Relaxed structures: HfTa3C2

In HfTa3C2, one Hf atom in 6 was replaced by Zr or Nb. All runs used one cell of 36 atoms, in which the atoms and the lattice relaxed.

HfTa3C2 (P-3m1), relaxed in r2SCAN+SOC:
{"group": "P-3m1", "cell": {"a": 6.289, "c": 5.023}, "sites": [["C", "1a", 0, 0, 0], ["C", "3e", 0, 0.5, 0], ["Hf", "2d", "1/3", "2/3", 0.2718], ["Ta", "6i", 0.1664, 0.3327, 0.7558]]}

Zr substituting for Hf in HfTa3C2 (P-3m1), 1 in 6, relaxed in r2SCAN:
{"group": "R3", "cell": {"a": 10.907, "c": 15.094}, "sites": [["C", "9b", 0, 0.1675, 0.6661], ["C", "9b", 0.0001, 0.1666, 0.0003], ["C", "9b", 0.0002, 0.6668, 0.3334], ["C", "9b", 0.1666, 0.0001, 0.3332], ["Hf", "3a", 0, 0, 0.0909], ["Hf", "3a", 0, 0, 0.4239], ["Hf", "9b", 0.0003, 0.3329, 0.909], ["Ta", "9b", 0, 0.8326, 0.9194], ["Ta", "9b", 0.0001, 0.8331, 0.252], ["Ta", "9b", 0.0006, 0.5003, 0.081], ["Ta", "9b", 0.1664, 0.6667, 0.252], ["Ta", "9b", 0.1665, 0.833, 0.0814], ["Ta", "9b", 0.1667, 0.8329, 0.7479], ["Zr", "3a", 0, 0, 0.758]]}

Zr substituting for Hf in HfTa3C2 (P-3m1), 1 in 6, relaxed in PBEsol:
{"group": "R3", "cell": {"a": 10.838, "c": 15.016}, "sites": [["C", "9b", 0, 0.6665, 0.3334], ["C", "9b", 0, 0.1674, 0.9996], ["C", "9b", 0.0001, 0.1666, 0.3335], ["C", "9b", 0.1667, 0.0001, 0.6665], ["Hf", "3a", 0, 0, 0.4238], ["Hf", "3a", 0, 0, 0.7569], ["Hf", "9b", 0.0003, 0.3329, 0.2428], ["Ta", "9b", 0, 0.8325, 0.2525], ["Ta", "9b", 0.0001, 0.833, 0.5852], ["Ta", "9b", 0.0006, 0.5004, 0.4145], ["Ta", "9b", 0.1663, 0.6667, 0.5853], ["Ta", "9b", 0.1664, 0.8329, 0.4148], ["Ta", "9b", 0.1666, 0.8328, 0.0813], ["Zr", "3a", 0, 0, 0.0908]]}

Zr substituting for Hf in HfTa3C2 (P-3m1), 1 in 6, relaxed in r2SCAN+SOC:
{"group": "R3", "cell": {"a": 10.9, "c": 15.084}, "sites": [["C", "9b", 0, 0.1676, 0.6661], ["C", "9b", 0.0001, 0.1666, 0.0003], ["C", "9b", 0.0002, 0.6668, 0.3334], ["C", "9b", 0.1666, 0.0001, 0.3332], ["Hf", "3a", 0, 0, 0.0908], ["Hf", "3a", 0, 0, 0.4238], ["Hf", "9b", 0.0003, 0.3329, 0.9091], ["Ta", "9b", 0, 0.8326, 0.9194], ["Ta", "9b", 0.0001, 0.833, 0.2519], ["Ta", "9b", 0.0006, 0.5004, 0.0811], ["Ta", "9b", 0.1664, 0.6667, 0.252], ["Ta", "9b", 0.1665, 0.833, 0.0814], ["Ta", "9b", 0.1667, 0.8329, 0.7479], ["Zr", "3a", 0, 0, 0.758]]}

Zr substituting for Hf in HfTa3C2 (P-3m1), 1 in 6, relaxed in HSE06:
{"group": "R3", "cell": {"a": 10.894, "c": 15.099}, "sites": [["C", "9b", 0, 0.1672, 0.6663], ["C", "9b", 0.0001, 0.1666, 0.0002], ["C", "9b", 0.0001, 0.6668, 0.3334], ["C", "9b", 0.1666, 0.0001, 0.3332], ["Hf", "3a", 0, 0, 0.0913], ["Hf", "3a", 0, 0, 0.4244], ["Hf", "9b", 0.0002, 0.333, 0.9087], ["Ta", "9b", 0, 0.8331, 0.586], ["Ta", "9b", 0.0001, 0.8331, 0.2527], ["Ta", "9b", 0.0001, 0.8329, 0.9199], ["Ta", "9b", 0.0004, 0.5002, 0.0804], ["Ta", "9b", 0.1665, 0.833, 0.0807], ["Ta", "9b", 0.1667, 0.833, 0.7472], ["Zr", "3a", 0, 0, 0.7579]]}

Nb substituting for Hf in HfTa3C2 (P-3m1), 1 in 6, relaxed in r2SCAN:
{"group": "R3", "cell": {"a": 10.879, "c": 15.041}, "sites": [["C", "9b", 0, 0.6671, 0.3332], ["C", "9b", 0.0003, 0.1669, 0.6669], ["C", "9b", 0.1646, 0, 0.001], ["C", "9b", 0.1667, 0.4998, 0.9994], ["Hf", "3a", 0, 0, 0.4232], ["Hf", "3a", 0, 0, 0.7575], ["Hf", "9b", 0.0015, 0.3341, 0.5769], ["Nb", "3a", 0, 0, 0.0877], ["Ta", "9b", 0.0002, 0.5002, 0.7487], ["Ta", "9b", 0.0003, 0.5004, 0.0816], ["Ta", "9b", 0.0004, 0.8342, 0.2505], ["Ta", "9b", 0.0005, 0.8324, 0.9184], ["Ta", "9b", 0.1663, 0.8325, 0.7488], ["Ta", "9b", 0.1667, 0.6675, 0.2518]]}

Nb substituting for Hf in HfTa3C2 (P-3m1), 1 in 6, relaxed in PBEsol:
{"group": "R3", "cell": {"a": 10.816, "c": 14.96}, "sites": [["C", "9b", 0.0001, 0.6672, 0.3332], ["C", "9b", 0.0004, 0.167, 0.667], ["C", "9b", 0.1646, 0, 0.001], ["C", "9b", 0.1667, 0.4997, 0.9994], ["Hf", "3a", 0, 0, 0.4228], ["Hf", "3a", 0, 0, 0.7572], ["Hf", "9b", 0.0017, 0.3343, 0.5772], ["Nb", "3a", 0, 0, 0.0868], ["Ta", "9b", 0.0002, 0.5003, 0.7487], ["Ta", "9b", 0.0004, 0.5005, 0.0816], ["Ta", "9b", 0.0005, 0.8343, 0.2504], ["Ta", "9b", 0.0005, 0.8324, 0.9185], ["Ta", "9b", 0.1662, 0.8324, 0.7488], ["Ta", "9b", 0.1667, 0.6676, 0.2518]]}

Nb substituting for Hf in HfTa3C2 (P-3m1), 1 in 6, relaxed in r2SCAN+SOC:
{"group": "R3", "cell": {"a": 10.874, "c": 15.029}, "sites": [["C", "9b", 0, 0.6671, 0.3332], ["C", "9b", 0.0003, 0.1669, 0.6669], ["C", "9b", 0.1646, 0, 0.001], ["C", "9b", 0.1667, 0.4998, 0.9994], ["Hf", "3a", 0, 0, 0.4231], ["Hf", "3a", 0, 0, 0.7574], ["Hf", "9b", 0.0014, 0.3341, 0.5769], ["Nb", "3a", 0, 0, 0.0877], ["Ta", "9b", 0.0001, 0.5001, 0.7487], ["Ta", "9b", 0.0003, 0.5004, 0.0816], ["Ta", "9b", 0.0004, 0.8342, 0.2505], ["Ta", "9b", 0.0005, 0.8325, 0.9184], ["Ta", "9b", 0.1663, 0.8325, 0.7488], ["Ta", "9b", 0.1666, 0.6675, 0.2518]]}

Nb substituting for Hf in HfTa3C2 (P-3m1), 1 in 6, relaxed in HSE06:
{"group": "R3", "cell": {"a": 10.865, "c": 15.04}, "sites": [["C", "9b", 0, 0.6672, 0.3332], ["C", "9b", 0.0004, 0.1669, 0.6669], ["C", "9b", 0.1642, 0.0001, 0.0012], ["C", "9b", 0.1668, 0.4998, 0.9994], ["Hf", "3a", 0, 0, 0.4233], ["Hf", "3a", 0, 0, 0.7577], ["Hf", "9b", 0.0017, 0.3343, 0.5767], ["Nb", "3a", 0, 0, 0.0875], ["Ta", "9b", 0.0002, 0.5002, 0.7482], ["Ta", "9b", 0.0003, 0.5003, 0.081], ["Ta", "9b", 0.0005, 0.8343, 0.2509], ["Ta", "9b", 0.0006, 0.8325, 0.919], ["Ta", "9b", 0.1663, 0.8324, 0.7483], ["Ta", "9b", 0.1667, 0.6676, 0.2523]]}
